Relaxed structures: Ta8W

In Ta8W, every W atom was replaced by V or Re. Each began in the structure of Ta8W, and the atoms and the lattice relaxed within its symmetry.

Ta8Re (I4/mmm), relaxed in r2SCAN (VASP):
{"group": "I4/mmm", "cell": {"a": 9.876, "c": 3.254}, "sites": [["Re", "2a", 0, 0, 0], ["Ta", "8h", 0.1622, 0.1622, 0.5], ["Ta", "8i", 0, 0.3347, 0]]}
